Computed properties of WTa2S5Te (P3m1)

This crystal was derived from WMo2S5Te (P3m1; itself made from MoS2 by substitution) by replacing Mo by Ta.

Method
Structure relaxed by rVV10 in our DFT code. Also run on that structure: rVV10+SOC (VASP) and TASK (VASP). Relaxed separately: r2SCAN+D3(BJ) (VASP).

Computing times, on virtual CPUs of a shared AMD EPYC server
Method | k-points | One run
rVV10 (our DFT code) | 11×11×2 | 34 s on 1 CPU
rVV10+SOC (VASP) | 11×11×2 | not given
r2SCAN+D3(BJ) (VASP) | 11×11×2 | not given
TASK (VASP) | 11×11×2 | not given
HSEsol (our DFT code) | 6×6×1 | 97 s on 1 CPU
One run is the wall time to compute the 9-atom cell from scratch, at fixed geometry with those k-points, plus any analysis of its bands, orbitals and charges, which differs between methods.

The formation energy's elemental references include the S8 molecule. TASK is a meta-GGA for band gaps, whose exchange depends strongly on the kinetic energy density, with LDA correlation. The density of states is a broadened average over interpolated bands, and can be 20% or more from the value at the Fermi level itself. The geometry comes from the rVV10 functional, which tends to make lattice constants too large, by up to about 3%.

Structure
{"space_group": "P3m1 (No. 156)", "abc_angstrom": [3.361, 3.361, 18.876], "angles": [90, 90, 120], "sites": [["S", "1a", 0, 0, 0.7651], ["S", "1c", 0.6667, 0.3333, 0.9205], ["S", "1c", 0.6667, 0.3333, 0.0831], ["S", "1b", 0.3333, 0.6667, 0.2402], ["S", "1b", 0.3333, 0.6667, 0.407], ["Ta", "1c", 0.6667, 0.3333, 0.3235], ["Ta", "1b", 0.3333, 0.6667, 0.6851], ["Te", "1a", 0, 0, 0.5756], ["W", "1a", 0, 0, 0.0018]]}

Properties
Method | Formation energy (eV/atom) | Volume per atom (Å³) | Density of states at E_F (states/eV per atom)
rVV10 | −0.868 | 20.52 | 0.79
rVV10+SOC | n/a | n/a | 0.70
r2SCAN+D3(BJ) | −0.967 | 19.87 | 0.69
TASK | n/a | n/a | 0.66

It has no band gap in rVV10, and the states at the Fermi level are mainly Ta d.